Computed properties of SbP4TaO10 (Pc)

The starting structure is that of Bi2SeO5 (Aem2), with Se replaced by equal parts of Sb and Ta and Bi replaced by P in one ordered arrangement.

We optimised the atoms and lattice with plane-wave PBE, keeping the symmetry. We then ran the hybrid HSE06+D3(BJ) on the result. For comparison we relaxed it with the machine-learned potential MACE-MPA-0.

Computing times, on virtual CPUs of a shared Intel Xeon (Granite Rapids) server
Method | k-points | One run
PBE | 3×2×4 | 3 min on 2 CPUs
r2SCAN+D3(BJ)-ATM | 3×2×4 | 2.2 min on 2 CPUs
HSE06+D3(BJ) | 2×1×2 | 5 min on 2 CPUs
MACE-MPA-0 | n/a | under 1 s on 1 CPU
One run is the wall time to compute the 32-atom cell from scratch, at fixed geometry with those k-points, plus any analysis of its bands, orbitals and charges, which differs between methods.

The formation energy's elemental references include orthorhombic P.

Monoclinic, Pc (No. 7), with a = 7.875 Å, b = 10.075 Å, c = 6.765 Å, β = 113.4°
O 2a (0.335, 0.2123, 0.499), 2a (0.674, 0.1251, 0.419), 2a (0.286, 0.5776, 0.437), 2a (0.624, 0.3986, 0.179), 2a (0.491, 0.2263, 0.894), 2a (0.293, 0.0246, 0.712), 2a (0.955, 0.0023, 0.282), 2a (0.927, 0.2675, 0.318), 2a (0.038, 0.7464, 0.235), 2a (0.931, 0.5145, 0.250)
P 2a (0.441, 0.3141, 0.059), 2a (0.461, 0.1150, 0.693), 2a (0.090, 0.5983, 0.192), 2a (0.829, 0.3724, 0.134)
Sb 2a (0.213, 0.1693, 0.185)
Ta 2a (0.913, 0.1079, 0.509)

At 0 K, PBE finds no imaginary vibration at the zone centre.

Method | Band gap (eV) | Formation energy (eV/atom) | Volume per atom (Å³) | Bulk modulus (GPa)
PBE | 1.66 | −1.667 | 15.39 | 39
HSE06+D3(BJ) | 2.70 | n/a | n/a | n/a
MACE-MPA-0 | n/a | −1.872 | 15.27 | 44

In PBE the gap is direct.